Crystal record: C6H9F2NO6 (Cc)

C6H9F2NO6 was modelled from C6H9Cl2NO6 (Cc) by replacing Cl by F.

We optimised the atoms and lattice with plane-wave HSE06+D3 in VASP, keeping the symmetry. For comparison we relaxed it with r2SCAN+D3(BJ) (our DFT code).

Computing times, on virtual CPUs of a shared AMD EPYC server
Method | k-points | One run
HSE06+D3 (VASP) | 2×2×3 | not given
r2SCAN+D3(BJ) (our DFT code) | 3×3×4 | 3.3 min on 1 CPU
r2SCAN+D3(BJ)-ATM (our DFT code) | 3×3×4 | 1.8 min on 1 CPU
DD-RSH-CAM (our DFT code) | 2×2×2 | 74 s on 2 CPUs
One run is the wall time to compute the 48-atom cell from scratch, at fixed geometry with those k-points, plus any analysis of its bands, orbitals and charges, which differs between methods. One run of DD-RSH-CAM (our DFT code) leaves out the run for its permittivity. Semilocal runs correct the energies, forces and stresses of HSE06+D3 (VASP) for a coarse k-mesh, and a single run's time leaves them out.

The formation energy's elemental references include diamond-cubic C. HSE06+D3 (VASP): In tests on layered crystals, this functional mostly had a layer's own lattice within 1%, but put the layers 2 to 3% too far apart. The HSE06+D3 k-mesh is coarse, which can put its gap about 0.05 eV off.

data_C6H9F2NO6
_symmetry_space_group_name_H-M 'Cc'
_symmetry_Int_Tables_number 9
_cell_length_a 9.314
_cell_length_b 16.088
_cell_length_c 6.461
_cell_angle_alpha 90
_cell_angle_beta 103.02
_cell_angle_gamma 90
loop_
_atom_site_label
_atom_site_fract_x
_atom_site_fract_y
_atom_site_fract_z
H1 0.0285 0.6753 0.078
H2 0.3305 0.1672 0.8204
H3 0.4306 0.2425 0.7804
H4 0.0965 0.4508 0.1067
H5 0.0972 0.7426 0.2738
H6 0.3928 0.0281 0.4578
H7 0.0533 0.6448 0.3368
H8 0.1975 0.6599 0.2287
H9 0.483 0.1204 0.6489
C1 0.0838 0.0825 0.8079
C2 0.3616 0.5054 0.2338
C3 0.4607 0.5823 0.2687
C4 0.1794 0.0057 0.8488
C5 0.431 0.4281 0.2549
C6 0.1162 0.0711 0.3242
N1 0.0934 0.6808 0.2302
O1 0.4007 0.6511 0.2478
O2 0.1474 0.1514 0.8246
O3 0.3187 0.0217 0.9047
O4 0.2262 0.5179 0.1879
O5 0.4314 0.1833 0.8143
O6 0.0078 0.4175 0.0402
F1 0.3465 0.359 0.2206
F2 0.2012 0.1398 0.357

Property | HSE06+D3 | r2SCAN+D3(BJ)
Band gap (eV) | 2.33 | 1.51
Formation energy (eV/atom) | n/a | −0.813
Volume per atom (Å³) | 9.83 | 9.62

In HSE06+D3 the gap is direct. The hybrid DD-RSH-CAM in our DFT code disagrees on the band gap, giving 4.09 eV. Local-orbital LDA in the program CP2K disagrees on the volume per atom, giving 8.80 Å³.